Crystal record: Ba2SnSiGe2 (Pc)

Ba2SnSiGe2 was derived from BaSi2 (P-3m1) by making a 2 + 2 superlattice of Si and Ge (11-20) planes, then replacing 50% of the Si by Sn in an ordered pattern.

The geometry is from r2SCAN (VASP, 520 eV cutoff) under symmetry constraints. Values from PBEsol (GPAW) and the machine-learned potential PET-OMat-S follow a separate relaxation.

Computing times, on virtual CPUs of a shared Intel Xeon server
Method | k-points | One run
r2SCAN (VASP) | 7×5×4 | not given
PBEsol (GPAW) | 7×5×4 | 2.2 min on 8 CPUs
HSE06 (VASP) | 6×6×4 | not given
PET-OMat-S | n/a | under 1 s on 1 CPU
One run is the wall time to compute the 12-atom cell from scratch, at fixed geometry with those k-points, plus any analysis of its bands, orbitals and charges, which differs between methods. HSE06 (VASP) takes its exact exchange from every second k-point along each axis.

The density of states is a broadened average over interpolated bands, and can be 20% or more from the value at the Fermi level itself.

The crystal is monoclinic, Pc (No. 7), with a = 5.482 Å, b = 8.631 Å, c = 7.467 Å, β = 90.1°. Its sites are Ge 2a (0.410, 0.114, 0.160), 2a (0.585, 0.128, 0.830); Si 2a (0.404, 0.638, 0.174); Sn 2a (0.578, 0.378, 0.335); Ba 2a (0.002, 0.121, 0.499), 2a (0.022, 0.372, 0.002).

Method | Formation energy (eV/atom) | Volume per atom (Å³) | Bulk modulus (GPa) | Density of states within 0.4 eV of E_F (states/eV per atom)
r2SCAN | −0.552 | 29.45 | n/a | 0.14
PBEsol | −0.512 | 28.51 | n/a | 0.21
PET-OMat-S | −0.462 | 30.05 | 39 | n/a

It has no band gap in r2SCAN. It has none in HSE06 either.

At 0 K, PET-OMat-S finds no imaginary vibration in a supercell of 24 atoms. Its r2SCAN energy of mixing from BaSiGe and BaSnGe in the P2/c structure is +12 meV/atom.